Relaxed structures: Au2InSn

The outermost plane of In on both faces of a (11-20) film of Au2InSn was replaced by Al, Ag or Bi. The film has 16 atoms in its cell. They relaxed, at the in-plane lattice that an earlier step gave it.

A (11-20) film of Au2InSn, about 8 Å thick (on the ordered crystal's own axes), relaxed in PBEsol:
16
Lattice="7.1316 0.0663 0 -2.2051 6.4064 0 0 0 18.9333" pbc="T T F"
In 5.671 0.359 6.806
Au 5.383 3.134 6.835
Sn -0.793 5.696 6.767
Sn 0.89 2.805 7.331
Au 3.251 1.577 7.726
Au 1.485 5.31 8.393
In 4.011 4.323 8.938
Au 0.611 0.575 9.163
Au -0.492 3.778 9.771
In 5.113 1.12 9.995
Au 2.587 2.107 10.54
Au 2.148 4.78 11.207
Sn -0.212 6.008 11.603
In 4.569 3.562 12.128
Au 4.281 6.337 12.098
Sn 0.31 2.493 12.167

A (11-20) film of Au2InSn, about 8 Å thick (on the ordered crystal's own axes), with Al for the outermost In, relaxed in PBEsol:
16
Lattice="7.1316 0.0663 0 -2.2051 6.4064 0 0 0 18.404" pbc="T T F"
Au 5.557 2.938 6.389
Au 3.283 1.383 6.78
Sn -0.946 5.772 6.753
Sn 1.002 2.828 6.985
Al 5.777 0.557 7.261
Au 1.648 5.346 7.977
In 3.821 3.768 8.332
Au 0.366 1.187 9.134
Au -0.736 4.39 9.27
In 4.924 0.564 10.072
Au 2.751 2.143 10.427
Al 4.674 3.761 11.143
Sn -0.1 6.031 11.419
Au 2.18 4.586 11.624
Sn 0.156 2.569 11.651
Au 4.454 6.141 12.015

A (11-20) film of Au2InSn, about 8 Å thick (on the ordered crystal's own axes), with Ag for the outermost In, relaxed in PBEsol:
16
Lattice="7.1316 0.0663 0 -2.2051 6.4064 0 0 0 18.404" pbc="T T F"
Sn -0.87 5.715 6.372
Au 5.397 3.169 6.585
Sn 0.907 2.754 7.012
Ag 5.81 0.459 7.14
Au 3.314 1.657 7.52
Au 1.265 5.378 8.139
In 3.894 4.384 8.555
Au 0.793 0.261 8.947
Au -0.31 3.464 9.457
In 4.996 1.181 9.849
Au 2.368 2.175 10.265
Au 2.211 4.86 10.884
Ag 4.707 3.662 11.264
Sn -0.196 5.958 11.392
Au 4.295 6.373 11.819
Sn 0.232 2.512 12.032

A (11-20) film of Au2InSn, about 8 Å thick (on the ordered crystal's own axes), with Bi for the outermost In, relaxed in PBEsol:
16
Lattice="7.1316 0.0663 0 -2.2051 6.4064 0 0 0 18.404" pbc="T T F"
Sn -0.558 5.713 6.346
Bi 5.731 0.348 6.463
Au 5.484 3.245 6.643
Sn 0.952 2.817 7.259
Au 3.358 1.593 7.377
Au 1.21 5.374 8.42
In 3.877 4.337 8.615
Au 0.454 0.351 8.768
Au -0.649 3.555 9.636
In 4.98 1.134 9.789
Au 2.313 2.171 9.984
Au 2.256 4.796 11.027
Sn -0.151 6.021 11.145
Au 4.382 6.448 11.761
Bi 4.629 3.552 11.941
Sn 0.545 2.509 12.058
